Relaxed structures: Hf3TaRu4

One point defect at a time was put into Hf3TaRu4: Ru vacancy (14-fold site); Ta vacancy. The perfect cell has 32 atoms. Its lattice was held, and the atoms relaxed.

Hf3TaRu4 (P4/mmm), relaxed in r2SCAN:
{"group": "P4/mmm", "cell": {"a": 3.21, "c": 12.829}, "sites": [["Hf", "1a", 0, 0, 0], ["Hf", "2g", 0, 0, 0.2515], ["Ru", "2h", 0.5, 0.5, 0.1267], ["Ru", "2h", 0.5, 0.5, 0.3805], ["Ta", "1b", 0, 0, 0.5]]}

Hf3TaRu4 (P4/mmm), relaxed in PBEsol:
{"group": "P4/mmm", "cell": {"a": 3.191, "c": 12.75}, "sites": [["Hf", "1a", 0, 0, 0], ["Hf", "2g", 0, 0, 0.2515], ["Ru", "2h", 0.5, 0.5, 0.1267], ["Ru", "2h", 0.5, 0.5, 0.3804], ["Ta", "1b", 0, 0, 0.5]]}

A neutral Ru vacancy (14-fold site) in Hf3TaRu4 (P4/mmm), 32-atom cell, relaxed in r2SCAN:
{"group": "I4mm", "cell": {"a": 6.419, "c": 25.658}, "sites": [["Hf", "8c", 0.2458, 0.2458, 0.3771], ["Hf", "8c", 0.2494, 0.2494, 0.1239], ["Hf", "8c", 0.2496, 0.2496, 0.7505], ["Ru", "2a", 0, 0, 0.0576], ["Ru", "2a", 0, 0, 0.186], ["Ru", "2a", 0, 0, 0.3125], ["Ru", "2a", 0, 0, 0.5588], ["Ru", "2a", 0, 0, 0.6866], ["Ru", "2a", 0, 0, 0.8148], ["Ru", "2a", 0, 0, 0.9399], ["Ru", "4b", 0, 0.5, 0.0602], ["Ru", "4b", 0, 0.5, 0.1867], ["Ru", "4b", 0, 0.5, 0.3136], ["Ru", "4b", 0, 0.5, 0.441], ["Ta", "8c", 0.2446, 0.2446, 0.4987]]}

A neutral Ru vacancy (14-fold site) in Hf3TaRu4 (P4/mmm), 32-atom cell, relaxed in PBEsol:
{"group": "I4mm", "cell": {"a": 6.382, "c": 25.499}, "sites": [["Hf", "8c", 0.2459, 0.2459, 0.3771], ["Hf", "8c", 0.2494, 0.2494, 0.1239], ["Hf", "8c", 0.2495, 0.2495, 0.7504], ["Ru", "2a", 0, 0, 0.0573], ["Ru", "2a", 0, 0, 0.186], ["Ru", "2a", 0, 0, 0.3124], ["Ru", "2a", 0, 0, 0.559], ["Ru", "2a", 0, 0, 0.6867], ["Ru", "2a", 0, 0, 0.8149], ["Ru", "2a", 0, 0, 0.9397], ["Ru", "4b", 0, 0.5, 0.0602], ["Ru", "4b", 0, 0.5, 0.1867], ["Ru", "4b", 0, 0.5, 0.3137], ["Ru", "4b", 0, 0.5, 0.4409], ["Ta", "8c", 0.2446, 0.2446, 0.4988]]}

A neutral Ta vacancy in Hf3TaRu4 (P4/mmm), 32-atom cell, relaxed in r2SCAN:
{"group": "I4/mmm", "cell": {"a": 6.419, "c": 25.658}, "sites": [["Hf", "4d", 0, 0.5, 0.25], ["Hf", "4e", 0, 0, 0.1188], ["Hf", "4e", 0, 0, 0.2492], ["Hf", "4e", 0, 0, 0.3767], ["Hf", "8g", 0, 0.5, 0.1232], ["Ru", "16m", 0.2462, 0.2462, 0.4406], ["Ru", "16m", 0.2491, 0.2491, 0.1864], ["Ta", "2b", 0, 0, 0.5], ["Ta", "4c", 0, 0.5, 0]]}

A neutral Ta vacancy in Hf3TaRu4 (P4/mmm), 32-atom cell, relaxed in PBEsol:
{"group": "I4/mmm", "cell": {"a": 6.382, "c": 25.499}, "sites": [["Hf", "4d", 0, 0.5, 0.25], ["Hf", "4e", 0, 0, 0.1191], ["Hf", "4e", 0, 0, 0.2493], ["Hf", "4e", 0, 0, 0.3768], ["Hf", "8g", 0, 0.5, 0.1232], ["Ru", "16m", 0.2472, 0.2472, 0.4407], ["Ru", "16m", 0.2491, 0.2491, 0.1864], ["Ta", "2b", 0, 0, 0.5], ["Ta", "4c", 0, 0.5, 0]]}
